Orthorhombic Cd3Cr2O7 from first principles

The starting structure is that of Ca3Mn2O7 (Cmcm), with Mn replaced by Cr, and Ca replaced by Cd.

VASP relaxed the atoms and the lattice in PBE+U, with PBE PAW potentials (O, Cr_pv, Cd), a 520 eV cutoff, Gaussian smearing of 0.05 eV, U = 3.7 eV on Cr d and 5×5×4 k-points along the computed cell's own vectors. r2SCAN was run once at that geometry, with no U, from the same starting spins. Its potential for Cr has the 3p shell in the core. The spins are collinear and spin–orbit coupling is left out, so no moment has an orbital part. An atom's moment is the part within a sphere round it, so the atoms' moments needn't add up to the cell's. In a test, such moments on V to Ni lay typically 0.2 to 0.4 μB from measured ordered moments. In a test, a search of spin orders like the one below ended with antiparallel spins for three in four known antiferromagnets, and with parallel ones for seven in eight ferromagnets.

Computing times, on virtual CPUs of a shared Intel Xeon server
Method | k-points | Work | Runs | Total CPU time
PBE+U (VASP) | 5×5×4 | 1 cell of 24 atoms, relaxed | 7 | 6.7 h
r2SCAN (VASP) | 5×5×4 | 1 cell of 24 atoms, fixed geometry | 1 | 3.5 h
A total includes any relaxation, mostly from another method's geometry, and further runs for band edges, spin states, other properties or references, whose cells and meshes can differ.

A machine-learned potential finds that the relaxed structure, once disturbed, distorts and gains about 8 meV per atom or more. The PBE+U formation energy is against the pure elements, each relaxed by the same method but with no U on Cr. It includes the fitted corrections of Wang et al. (2021) that the Materials Project uses: −0.687 eV for each O and −1.999 eV for each Cr. In a test on known compounds, such values lay typically 0.05 eV per atom from measured enthalpies, and over 0.18 in one case of ten. It doesn't show whether the crystal is stable against other compounds.

The crystal is orthorhombic (Cmcm). Its 24-atom cell in JSON:
{"lattice_angstrom": [[9.4466, -2.7078, 0.0], [9.4466, 2.7078, 0.0], [0.0, 0.0, 5.5123]], "species": ["O", "O", "O", "O", "O", "O", "O", "O", "O", "O", "O", "O", "O", "O", "Cr", "Cr", "Cr", "Cr", "Cd", "Cd", "Cd", "Cd", "Cd", "Cd"], "fractional": [[0.8434, 0.5454, 0.75], [0.4546, 0.1566, 0.75], [0.1566, 0.4546, 0.25], [0.5454, 0.8434, 0.25], [0.5759, 0.5759, 0.5], [0.4241, 0.4241, 0.0], [0.4241, 0.4241, 0.5], [0.5759, 0.5759, 0.0], [0.1233, 0.1233, 0.5], [0.8767, 0.8767, 0.0], [0.1423, 0.8577, 0.25], [0.8577, 0.1423, 0.75], [0.1233, 0.1233, 0.0], [0.8767, 0.8767, 0.5], [0.3518, 0.846, 0.25], [0.154, 0.6482, 0.25], [0.6482, 0.154, 0.75], [0.846, 0.3518, 0.75], [0.7339, 0.2661, 0.25], [0.2661, 0.7339, 0.75], [0.5658, 0.0541, 0.25], [0.9459, 0.4342, 0.25], [0.0541, 0.5658, 0.75], [0.4342, 0.9459, 0.75]]}

Spin moments in μB, in the same order of atoms:
PBE+U: 0.07 −0.07 0.07 −0.07 0.00 0.00 0.00 0.00 0.00 0.00 0.00 0.00 0.00 0.00 2.17 −2.17 2.17 −2.17 0.00 0.00 −0.01 0.01 0.01 −0.01
r2SCAN: −0.07 0.07 −0.07 0.07 0.00 0.00 0.00 0.00 0.00 0.00 0.00 0.00 0.00 0.00 −2.08 2.08 −2.08 2.08 0.00 0.00 0.00 0.00 0.00 0.00

Property | Method and value
Net spin moment of the 24-atom cell | PBE+U gives 0.00 μB, r2SCAN gives 0.01 μB
Formation energy | PBE+U gives −1.629 eV/atom
Volume | PBE+U gives 11.75 Å³ per atom

In PBE+U the state given has antiparallel spins that cancel, and a gap at the computed k-points. Its spins started with sizes of 4 μB on Cr. The crystal was first relaxed from a start with parallel spins, and two other patterns of signs were then tried at that geometry. The lower lay 3 meV per atom of Cr below the first state, so it was relaxed in its turn and is the one given. The first had parallel spins, with a net moment of 8.00 μB for this cell. So small a difference leaves the true order open. The relaxation kept the symmetry of the atoms and their starting spins. Any distortions of under 0.02 Å were then averaged out.